Tetragonal VMn3Pd12 from first principles

VMn3Pd12 was derived from TaMn3Pd12 (P4/mmm) by replacing Ta by V.

Method
We optimised the atoms and lattice with plane-wave r2SCAN in VASP, keeping the symmetry. For comparison we relaxed it with PBEsol (VASP) and the machine-learned potential SevenNet-0.

Computing times, on virtual CPUs of a shared Intel Xeon server
Method | k-points | One run
r2SCAN (VASP) | 8×8×2 | not given
PBEsol (VASP) | 8×8×2 | not given
SevenNet-0 | n/a | under 1 s on 1 CPU
PBEsol+DMFT (w2dynamics) | 10×10×2 | 37 min on 16 CPUs
One run is the wall time to compute the 16-atom cell from scratch, at fixed geometry with those k-points, plus any analysis of its bands, orbitals and charges, which differs between methods. DMFT's k-points and times are for primitive cells, which can have fewer atoms, and one run covers its bands and all the iterations of its loop.

r2SCAN tends to overstate a metal's moments. The formation energy's elemental references include antiferromagnetic fcc Mn. The density of states is a broadened average over interpolated bands, and can be 20% or more from the value at the Fermi level itself. Bulk VMn3Pd12 was computed with parallel spins. At its relaxed geometry under PBEsol, one antiparallel start ends about 35 meV per magnetic atom higher, and no other order was tried.

Structure
Tetragonal, P4/mmm (No. 123), with a = 3.894 Å, c = 15.599 Å
Mn 1b (0, 0, 1/2), 2g (0, 0, 0.2502)
Pd 1c (1/2, 1/2, 0), 1d (1/2, 1/2, 1/2), 2h (1/2, 1/2, 0.2478), 4i (0, 1/2, 0.1207), 4i (0, 1/2, 0.3745)
V 1a (0, 0, 0)

Properties
Property | Method and value
Formation energy (eV/atom) | r2SCAN gives −0.354, PBEsol gives −0.218, SevenNet-0 gives −0.229
Spin moment per atom (μB) | r2SCAN gives 0.96, PBEsol gives 0.82
Volume per atom (Å³) | r2SCAN gives 14.78, PBEsol gives 14.23, SevenNet-0 gives 15.19
Bulk modulus (GPa) | SevenNet-0 gives 115
Density of states within 0.4 eV of E_F (states/eV per atom) | r2SCAN gives 0.82, PBEsol gives 0.93

It has no band gap in r2SCAN, and the states at the Fermi level are mainly Pd d. Dynamical mean-field theory (PBEsol+DMFT in w2dynamics; U = 6 eV and J = 0.76 eV on Mn d; U = 5.1 eV and J = 0.7 eV on Pd d; U = 4.9 eV and J = 0.64 eV on V d) describes the paramagnet at 600 K. Such results depend on U and J. The paramagnet is a metal whose carriers scatter off the localised d electrons of Mn, so no mass enhancement is given. It has unscreened d moments of up to 4.1 μB.

Stability
At 0 K, SevenNet-0 finds no imaginary vibration in a supercell of 64 atoms.